Relaxed structures: V4AuC3

The amount of Ni in V4AuC3 was varied, by putting it in place of one Au atom in cells of 64 and 32 atoms. In each cell the atoms and the lattice relaxed.

V4AuC3 (P63/mmc), relaxed in r2SCAN+SOC:
{"group": "P6_3/mmc", "cell": {"a": 2.919, "c": 23.02}, "sites": [["Au", "2c", "1/3", "2/3", 0.25], ["C", "2a", 0, 0, 0], ["C", "4f", "1/3", "2/3", 0.6065], ["V", "4e", 0, 0, 0.1513], ["V", "4f", "1/3", "2/3", 0.0534]]}

Ni substituting for Au in V4AuC3 (P63/mmc), 12.5% Ni, relaxed in r2SCAN:
{"group": "P-6m2", "cell": {"a": 5.831, "c": 22.93}, "sites": [["Au", "1f", "2/3", "1/3", 0.5], ["Au", "3j", 0.001, 0.5005, 0], ["Au", "3k", 0.1667, 0.3333, 0.5], ["C", "2g", 0, 0, 0.3554], ["C", "2h", "1/3", "2/3", 0.2484], ["C", "2i", "2/3", "1/3", 0.1409], ["C", "6n", 0.1665, 0.333, 0.1417], ["C", "6n", 0.3335, 0.1667, 0.2484], ["C", "6n", 0.5, 0, 0.3554], ["Ni", "1a", 0, 0, 0], ["V", "2g", 0, 0, 0.1949], ["V", "2h", "1/3", "2/3", 0.097], ["V", "2h", "1/3", "2/3", 0.4004], ["V", "2i", "2/3", "1/3", 0.302], ["V", "6n", 0.1667, 0.3334, 0.3019], ["V", "6n", 0.3297, 0.1649, 0.096], ["V", "6n", 0.3333, 0.1666, 0.4004], ["V", "6n", 0.5002, 0.0003, 0.1948]]}

Ni substituting for Au in V4AuC3 (P63/mmc), 12.5% Ni, relaxed in PBEsol:
{"group": "P-6m2", "cell": {"a": 5.789, "c": 22.801}, "sites": [["Au", "1f", "2/3", "1/3", 0.5], ["Au", "3j", 0.0009, 0.5005, 0], ["Au", "3k", 0.1667, 0.3333, 0.5], ["C", "2g", 0, 0, 0.3551], ["C", "2h", "1/3", "2/3", 0.2484], ["C", "2i", "2/3", "1/3", 0.1412], ["C", "6n", 0.1665, 0.3329, 0.1421], ["C", "6n", 0.3335, 0.1668, 0.2485], ["C", "6n", 0.5, 0, 0.3551], ["Ni", "1a", 0, 0, 0], ["V", "2g", 0, 0, 0.1948], ["V", "2h", "1/3", "2/3", 0.0968], ["V", "2h", "1/3", "2/3", 0.4007], ["V", "2i", "2/3", "1/3", 0.3022], ["V", "6n", 0.1667, 0.3334, 0.3022], ["V", "6n", 0.3298, 0.1649, 0.0958], ["V", "6n", 0.3333, 0.1666, 0.4007], ["V", "6n", 0.5002, 0.0003, 0.1947]]}

Ni substituting for Au in V4AuC3 (P63/mmc), 12.5% Ni, relaxed in r2SCAN+SOC:
{"group": "P-6m2", "cell": {"a": 5.829, "c": 22.903}, "sites": [["Au", "1f", "2/3", "1/3", 0.5], ["Au", "3j", 0.001, 0.5005, 0], ["Au", "3k", 0.1667, 0.3333, 0.5], ["C", "2g", 0, 0, 0.3556], ["C", "2h", "1/3", "2/3", 0.2485], ["C", "2i", "2/3", "1/3", 0.1409], ["C", "6n", 0.1665, 0.333, 0.1417], ["C", "6n", 0.3335, 0.1667, 0.2485], ["C", "6n", 0.5, 0, 0.3556], ["Ni", "1a", 0, 0, 0], ["V", "2g", 0, 0, 0.1949], ["V", "2h", "1/3", "2/3", 0.0967], ["V", "2h", "1/3", "2/3", 0.4007], ["V", "2i", "2/3", "1/3", 0.3022], ["V", "6n", 0.1667, 0.3334, 0.3021], ["V", "6n", 0.3298, 0.1649, 0.0958], ["V", "6n", 0.3333, 0.1666, 0.4007], ["V", "6n", 0.5001, 0.0003, 0.1948]]}

Ni substituting for Au in V4AuC3 (P63/mmc), 12.5% Ni, relaxed in HSE06:
{"group": "P-6m2", "cell": {"a": 5.775, "c": 22.922}, "sites": [["Au", "1f", "2/3", "1/3", 0.5], ["Au", "3j", 0.0008, 0.5004, 0], ["Au", "3k", 0.1667, 0.3333, 0.5], ["C", "2g", 0, 0, 0.3546], ["C", "2h", "1/3", "2/3", 0.2482], ["C", "2i", "2/3", "1/3", 0.1413], ["C", "6n", 0.1665, 0.3329, 0.1421], ["C", "6n", 0.3335, 0.1667, 0.2482], ["C", "6n", 0.5, 0, 0.3546], ["Ni", "1a", 0, 0, 0], ["V", "2g", 0, 0, 0.1949], ["V", "2h", "1/3", "2/3", 0.0976], ["V", "2h", "1/3", "2/3", 0.3992], ["V", "2i", "2/3", "1/3", 0.3016], ["V", "6n", 0.1667, 0.3335, 0.3015], ["V", "6n", 0.3299, 0.1649, 0.0968], ["V", "6n", 0.3333, 0.1666, 0.3992], ["V", "6n", 0.5, 0.0001, 0.1948]]}

Ni substituting for Au in V4AuC3 (P63/mmc), 25% Ni, relaxed in r2SCAN:
{"group": "P-6m2", "cell": {"a": 2.913, "c": 45.505}, "sites": [["Au", "1b", 0, 0, 0.5], ["Au", "2h", "1/3", "2/3", 0.2463], ["C", "2g", 0, 0, 0.1733], ["C", "2g", 0, 0, 0.3192], ["C", "2h", "1/3", "2/3", 0.0655], ["C", "2h", "1/3", "2/3", 0.4271], ["C", "2i", "2/3", "1/3", 0.1194], ["C", "2i", "2/3", "1/3", 0.3731], ["Ni", "1a", 0, 0, 0], ["V", "2g", 0, 0, 0.0923], ["V", "2g", 0, 0, 0.4002], ["V", "2h", "1/3", "2/3", 0.1463], ["V", "2h", "1/3", "2/3", 0.3461], ["V", "2i", "2/3", "1/3", 0.0421], ["V", "2i", "2/3", "1/3", 0.196], ["V", "2i", "2/3", "1/3", 0.2965], ["V", "2i", "2/3", "1/3", 0.4498]]}

Ni substituting for Au in V4AuC3 (P63/mmc), 25% Ni, relaxed in PBEsol:
{"group": "P-6m2", "cell": {"a": 2.892, "c": 45.268}, "sites": [["Au", "1b", 0, 0, 0.5], ["Au", "2h", "1/3", "2/3", 0.2464], ["C", "2g", 0, 0, 0.1733], ["C", "2g", 0, 0, 0.3194], ["C", "2h", "1/3", "2/3", 0.0659], ["C", "2h", "1/3", "2/3", 0.4269], ["C", "2i", "2/3", "1/3", 0.1196], ["C", "2i", "2/3", "1/3", 0.3732], ["Ni", "1a", 0, 0, 0], ["V", "2g", 0, 0, 0.0925], ["V", "2g", 0, 0, 0.4003], ["V", "2h", "1/3", "2/3", 0.1466], ["V", "2h", "1/3", "2/3", 0.3461], ["V", "2i", "2/3", "1/3", 0.0423], ["V", "2i", "2/3", "1/3", 0.1963], ["V", "2i", "2/3", "1/3", 0.2964], ["V", "2i", "2/3", "1/3", 0.4499]]}

Ni substituting for Au in V4AuC3 (P63/mmc), 25% Ni, relaxed in r2SCAN+SOC:
{"group": "P-6m2", "cell": {"a": 2.912, "c": 45.455}, "sites": [["Au", "1b", 0, 0, 0.5], ["Au", "2h", "1/3", "2/3", 0.2464], ["C", "2g", 0, 0, 0.1736], ["C", "2g", 0, 0, 0.3192], ["C", "2h", "1/3", "2/3", 0.0657], ["C", "2h", "1/3", "2/3", 0.4272], ["C", "2i", "2/3", "1/3", 0.1196], ["C", "2i", "2/3", "1/3", 0.3732], ["Ni", "1a", 0, 0, 0], ["V", "2g", 0, 0, 0.0925], ["V", "2g", 0, 0, 0.4003], ["V", "2h", "1/3", "2/3", 0.1466], ["V", "2h", "1/3", "2/3", 0.3461], ["V", "2i", "2/3", "1/3", 0.0422], ["V", "2i", "2/3", "1/3", 0.1963], ["V", "2i", "2/3", "1/3", 0.2964], ["V", "2i", "2/3", "1/3", 0.45]]}

Ni substituting for Au in V4AuC3 (P63/mmc), 25% Ni, relaxed in HSE06:
{"group": "P-6m2", "cell": {"a": 2.887, "c": 45.436}, "sites": [["Au", "1b", 0, 0, 0.5], ["Au", "2h", "1/3", "2/3", 0.246], ["C", "2g", 0, 0, 0.1726], ["C", "2g", 0, 0, 0.3193], ["C", "2h", "1/3", "2/3", 0.0653], ["C", "2h", "1/3", "2/3", 0.4266], ["C", "2i", "2/3", "1/3", 0.1189], ["C", "2i", "2/3", "1/3", 0.373], ["Ni", "1a", 0, 0, 0], ["V", "2g", 0, 0, 0.092], ["V", "2g", 0, 0, 0.4], ["V", "2h", "1/3", "2/3", 0.1457], ["V", "2h", "1/3", "2/3", 0.346], ["V", "2i", "2/3", "1/3", 0.0421], ["V", "2i", "2/3", "1/3", 0.1951], ["V", "2i", "2/3", "1/3", 0.2967], ["V", "2i", "2/3", "1/3", 0.4492]]}
